Relaxed structures: TiO

Biaxial strain was applied to TiO in the (10-10) plane. Positive strain is tensile. The atoms and the rest of the lattice relaxed, so that the only stress is the imposed one.

TiO (P-62m), relaxed in AM05+U (VASP):
{"group": "P-62m", "cell": {"a": 5.026, "c": 2.905}, "sites": [["O", "3f", 0, 0.3961, 0], ["Ti", "1a", 0, 0, 0], ["Ti", "2d", "1/3", "2/3", 0.5]]}

TiO (P-62m), -0.8% biaxial strain in the (10-10) plane, relaxed in r2SCAN (our DFT code):
{"group": "Amm2", "cell": {"a": 2.845, "b": 8.669, "c": 4.938}, "sites": [["O", "2a", 0, 0, 0.3949], ["O", "4d", 0, 0.1973, 0.8034], ["Ti", "2a", 0, 0, 0.9988], ["Ti", "4e", 0.5, 0.1665, 0.4998]]}

TiO (P-62m), -0.8% biaxial strain in the (10-10) plane, relaxed in PBEsol (our DFT code):
{"group": "Amm2", "cell": {"a": 2.814, "b": 8.635, "c": 4.918}, "sites": [["O", "2a", 0, 0, 0.3952], ["O", "4d", 0, 0.1974, 0.8032], ["Ti", "2a", 0, 0, 0.9988], ["Ti", "4e", 0.5, 0.1665, 0.4997]]}

TiO (P-62m), -0.8% biaxial strain in the (10-10) plane, relaxed in AM05+U (VASP):
{"group": "Amm2", "cell": {"a": 2.882, "b": 8.755, "c": 4.986}, "sites": [["O", "2a", 0, 0, 0.3967], ["O", "4d", 0, 0.1981, 0.8026], ["Ti", "2a", 0, 0, 0.9988], ["Ti", "4e", 0.5, 0.1665, 0.4996]]}

TiO (P-62m), -0.8% biaxial strain in the (10-10) plane, relaxed in HSE06 (our DFT code):
{"group": "Amm2", "cell": {"a": 2.837, "b": 8.611, "c": 4.906}, "sites": [["O", "2a", 0, 0, 0.3949], ["O", "4d", 0, 0.1972, 0.8033], ["Ti", "2a", 0, 0, 0.999], ["Ti", "4e", 0.5, 0.1666, 0.4997]]}

TiO (P-62m), -0.8% biaxial strain in the (10-10) plane, relaxed in LDA (CP2K):
{"group": "Amm2", "cell": {"a": 2.781, "b": 8.574, "c": 4.882}, "sites": [["O", "2a", 0, 0, 0.395], ["O", "4d", 0, 0.1973, 0.8034], ["Ti", "2a", 0, 0, 0.9988], ["Ti", "4e", 0.5, 0.1665, 0.4997]]}

TiO (P-62m), -1.6% biaxial strain in the (10-10) plane, relaxed in r2SCAN (our DFT code):
{"group": "Amm2", "cell": {"a": 2.822, "b": 8.719, "c": 4.898}, "sites": [["O", "2a", 0, 0, 0.3955], ["O", "4d", 0, 0.1973, 0.804], ["Ti", "2a", 0, 0, 0.9976], ["Ti", "4e", 0.5, 0.1663, 0.4994]]}

TiO (P-62m), -1.6% biaxial strain in the (10-10) plane, relaxed in PBEsol (our DFT code):
{"group": "Amm2", "cell": {"a": 2.792, "b": 8.686, "c": 4.878}, "sites": [["O", "2a", 0, 0, 0.3957], ["O", "4d", 0, 0.1974, 0.8039], ["Ti", "2a", 0, 0, 0.9976], ["Ti", "4e", 0.5, 0.1663, 0.4994]]}

TiO (P-62m), -1.6% biaxial strain in the (10-10) plane, relaxed in AM05+U (VASP):
{"group": "Amm2", "cell": {"a": 2.859, "b": 8.806, "c": 4.946}, "sites": [["O", "2a", 0, 0, 0.3974], ["O", "4d", 0, 0.1981, 0.8034], ["Ti", "2a", 0, 0, 0.9975], ["Ti", "4e", 0.5, 0.1663, 0.4992]]}

TiO (P-62m), -1.6% biaxial strain in the (10-10) plane, relaxed in HSE06 (our DFT code):
{"group": "Amm2", "cell": {"a": 2.814, "b": 8.659, "c": 4.867}, "sites": [["O", "2a", 0, 0, 0.3957], ["O", "4d", 0, 0.1973, 0.8039], ["Ti", "2a", 0, 0, 0.9979], ["Ti", "4e", 0.5, 0.1664, 0.4993]]}

TiO (P-62m), -1.6% biaxial strain in the (10-10) plane, relaxed in LDA (CP2K):
{"group": "Amm2", "cell": {"a": 2.758, "b": 8.626, "c": 4.842}, "sites": [["O", "2a", 0, 0, 0.3956], ["O", "4d", 0, 0.1972, 0.8041], ["Ti", "2a", 0, 0, 0.9976], ["Ti", "4e", 0.5, 0.1663, 0.4993]]}

TiO (P-62m), -2.4% biaxial strain in the (10-10) plane, relaxed in r2SCAN (our DFT code):
{"group": "Amm2", "cell": {"a": 2.8, "b": 8.772, "c": 4.858}, "sites": [["O", "2a", 0, 0, 0.3962], ["O", "4d", 0, 0.1973, 0.8047], ["Ti", "2a", 0, 0, 0.9964], ["Ti", "4e", 0.5, 0.1661, 0.499]]}

TiO (P-62m), -2.4% biaxial strain in the (10-10) plane, relaxed in PBEsol (our DFT code):
{"group": "Amm2", "cell": {"a": 2.769, "b": 8.74, "c": 4.838}, "sites": [["O", "2a", 0, 0, 0.3963], ["O", "4d", 0, 0.1973, 0.8047], ["Ti", "2a", 0, 0, 0.9964], ["Ti", "4e", 0.5, 0.1661, 0.4989]]}

TiO (P-62m), -2.4% biaxial strain in the (10-10) plane, relaxed in AM05+U (VASP):
{"group": "Amm2", "cell": {"a": 2.835, "b": 8.861, "c": 4.906}, "sites": [["O", "2a", 0, 0, 0.3981], ["O", "4d", 0, 0.1981, 0.8042], ["Ti", "2a", 0, 0, 0.9963], ["Ti", "4e", 0.5, 0.166, 0.4986]]}

TiO (P-62m), -2.4% biaxial strain in the (10-10) plane, relaxed in HSE06 (our DFT code):
{"group": "Amm2", "cell": {"a": 2.791, "b": 8.71, "c": 4.827}, "sites": [["O", "2a", 0, 0, 0.3964], ["O", "4d", 0, 0.1973, 0.8045], ["Ti", "2a", 0, 0, 0.9968], ["Ti", "4e", 0.5, 0.1662, 0.4989]]}

TiO (P-62m), -2.4% biaxial strain in the (10-10) plane, relaxed in LDA (CP2K):
{"group": "Amm2", "cell": {"a": 2.736, "b": 8.682, "c": 4.803}, "sites": [["O", "2a", 0, 0, 0.3962], ["O", "4d", 0, 0.1971, 0.8049], ["Ti", "2a", 0, 0, 0.9964], ["Ti", "4e", 0.5, 0.166, 0.4988]]}

TiO (P-62m), -2.4% biaxial strain in the (10-10) plane, other dimensions held, relaxed in r2SCAN (our DFT code):
{"group": "Amm2", "cell": {"a": 2.8, "b": 8.621, "c": 4.858}, "sites": [["O", "2a", 0, 0, 0.3966], ["O", "4d", 0, 0.1979, 0.8034], ["Ti", "2a", 0, 0, 0.9978], ["Ti", "4e", 0.5, 0.1663, 0.4994]]}

TiO (P-62m), -2.4% biaxial strain in the (10-10) plane, other dimensions held, relaxed in PBEsol (our DFT code):
{"group": "Amm2", "cell": {"a": 2.769, "b": 8.586, "c": 4.838}, "sites": [["O", "2a", 0, 0, 0.3967], ["O", "4d", 0, 0.1979, 0.8034], ["Ti", "2a", 0, 0, 0.9978], ["Ti", "4e", 0.5, 0.1663, 0.4994]]}

TiO (P-62m), -2.4% biaxial strain in the (10-10) plane, other dimensions held, relaxed in AM05+U (VASP):
{"group": "Amm2", "cell": {"a": 2.835, "b": 8.706, "c": 4.906}, "sites": [["O", "2a", 0, 0, 0.3985], ["O", "4d", 0, 0.1987, 0.8027], ["Ti", "2a", 0, 0, 0.9977], ["Ti", "4e", 0.5, 0.1663, 0.4992]]}

TiO (P-62m), -2.4% biaxial strain in the (10-10) plane, other dimensions held, relaxed in HSE06 (our DFT code):
{"group": "Amm2", "cell": {"a": 2.791, "b": 8.566, "c": 4.827}, "sites": [["O", "2a", 0, 0, 0.3967], ["O", "4d", 0, 0.1979, 0.8033], ["Ti", "2a", 0, 0, 0.998], ["Ti", "4e", 0.5, 0.1664, 0.4993]]}

TiO (P-62m), -2.4% biaxial strain in the (10-10) plane, other dimensions held, relaxed in LDA (CP2K):
{"group": "Amm2", "cell": {"a": 2.736, "b": 8.524, "c": 4.803}, "sites": [["O", "2a", 0, 0, 0.3966], ["O", "4d", 0, 0.1978, 0.8035], ["Ti", "2a", 0, 0, 0.9979], ["Ti", "4e", 0.5, 0.1663, 0.4993]]}
